Relaxed structures: ScIn3O6

The Sc and In atoms of ScIn3O6 were arranged in different patterns on the sites that they share. All patterns used one cell of 20 atoms with 8 of these sites, and the atoms and the lattice relaxed.

ScIn3O6 (R32), R32 order with 50% unlike pairs, relaxed in PBE (VASP):
{"group": "R32", "cell": {"a": 5.525, "c": 29.425}, "sites": [["In", "6c", 0, 0, 0.0528], ["In", "6c", 0, 0, 0.197], ["In", "6c", 0, 0, 0.4459], ["O", "9d", 0, 0.6907, 0], ["O", "9e", 0, 0.7037, 0.5], ["O", "18f", 0.0022, 0.2938, 0.2515], ["Sc", "6c", 0, 0, 0.3037]]}

ScIn3O6 (R32), R32 order with 38% unlike pairs, relaxed in PBE (VASP):
{"group": "R32", "cell": {"a": 5.522, "c": 29.446}, "sites": [["In", "6c", 0, 0, 0.1971], ["In", "6c", 0, 0, 0.3038], ["In", "6c", 0, 0, 0.446], ["O", "9d", 0, 0.2891, 0], ["O", "9e", 0, 0.296, 0.5], ["O", "18f", 0.0112, 0.7029, 0.7494], ["Sc", "6c", 0, 0, 0.0525]]}

ScIn3O6 (R-3), relaxed in PBE (VASP):
{"group": "R-3", "cell": {"a": 5.526, "c": 29.36}, "sites": [["In", "6c", 0, 0, 0.0724], ["In", "6c", 0, 0, 0.3216], ["In", "6c", 0, 0, 0.43], ["O", "18f", 0.0004, 0.7042, 0.6244], ["O", "18f", 0.0095, 0.304, 0.8733], ["Sc", "6c", 0, 0, 0.1773]]}
